Relaxed structures: Ta2NbIr

Films of Ta2NbIr with (110) faces were cut to different thicknesses. Each has the bulk's composition, and bare surfaces. The in-plane lattice was held at the bulk's, and all atoms relaxed.

The (110) surface of Ta2NbIr (Fm-3m), 4.5 Å film, relaxed in r2SCAN (VASP):
8
Lattice="4.5548 0 0 0 6.4415 0 0 0 15.2614" pbc="T T F"
Nb 2.277 3.221 6.443
Ta 0 1.54 6.582
Ta 0 4.901 6.582
Ir 2.277 0 6.668
Ir 0 3.221 8.594
Ta 2.277 1.68 8.679
Ta 2.277 4.761 8.679
Nb 0 0 8.818

The (110) surface of Ta2NbIr (Fm-3m), 4.5 Å film, relaxed in PBEsol (GPAW):
8
Lattice="4.5263 0 0 0 6.4011 0 0 0 15.2614" pbc="T T F"
Nb 2.263 3.201 6.469
Ta 0 1.533 6.592
Ta 0 4.868 6.592
Ir 2.263 0 6.656
Ir 0 3.201 8.605
Ta 2.263 1.668 8.669
Ta 2.263 4.733 8.669
Nb 0 0 8.793

The (110) surface of Ta2NbIr (Fm-3m), 6.8 Å film, relaxed in r2SCAN (VASP):
12
Lattice="4.5548 0 0 0 6.4415 0 0 0 17.5229" pbc="T T F"
Nb 2.277 3.221 6.427
Ta 0 1.575 6.539
Ta 0 4.866 6.539
Ir 2.277 0 6.667
Nb 0 0 8.761
Ta 2.277 1.642 8.761
Ir 0 3.221 8.761
Ta 2.277 4.799 8.761
Ir 2.277 0 10.856
Ta 0 1.575 10.984
Ta 0 4.866 10.984
Nb 2.277 3.221 11.096

The (110) surface of Ta2NbIr (Fm-3m), 6.8 Å film, relaxed in PBEsol (GPAW):
12
Lattice="4.5263 0 0 0 6.4011 0 0 0 17.5229" pbc="T T F"
Nb 2.263 3.201 6.451
Ta 0 1.567 6.555
Ta 0 4.834 6.555
Ir 2.263 0 6.672
Nb 0 0 8.761
Ta 2.263 1.637 8.761
Ir 0 3.201 8.761
Ta 2.263 4.764 8.761
Ir 2.263 0 10.851
Ta 0 1.567 10.968
Ta 0 4.834 10.968
Nb 2.263 3.201 11.072

The (110) surface of Ta2NbIr (Fm-3m), 9.0 Å film, relaxed in r2SCAN (VASP):
16
Lattice="4.5548 0 0 0 6.4415 0 0 0 19.7843" pbc="T T F"
Nb 2.277 3.221 6.425
Ta 0 1.578 6.544
Ta 0 4.864 6.544
Ir 2.277 0 6.642
Ta 2.277 1.62 8.723
Ir 0 3.221 8.731
Ta 2.277 4.821 8.723
Nb 0 0 8.781
Nb 2.277 3.221 11.003
Ir 2.277 0 11.053
Ta 0 1.601 11.061
Ta 0 4.841 11.061
Ir 0 3.221 13.142
Ta 2.277 1.643 13.24
Ta 2.277 4.798 13.24
Nb 0 0 13.359

The (110) surface of Ta2NbIr (Fm-3m), 9.0 Å film, relaxed in PBEsol (GPAW):
16
Lattice="4.5263 0 0 0 6.4011 0 0 0 19.7843" pbc="T T F"
Nb 2.263 3.201 6.465
Ta 0 1.57 6.567
Ta 0 4.831 6.567
Ir 2.263 0 6.651
Ta 2.263 1.612 8.732
Ta 2.263 4.789 8.732
Nb 0 0 8.783
Ir 0 3.201 8.751
Ir 2.263 0 11.033
Nb 2.263 3.201 11.001
Ta 0 1.588 11.053
Ta 0 4.813 11.053
Ir 0 3.201 13.134
Ta 2.263 1.63 13.217
Ta 2.263 4.771 13.217
Nb 0 0 13.32
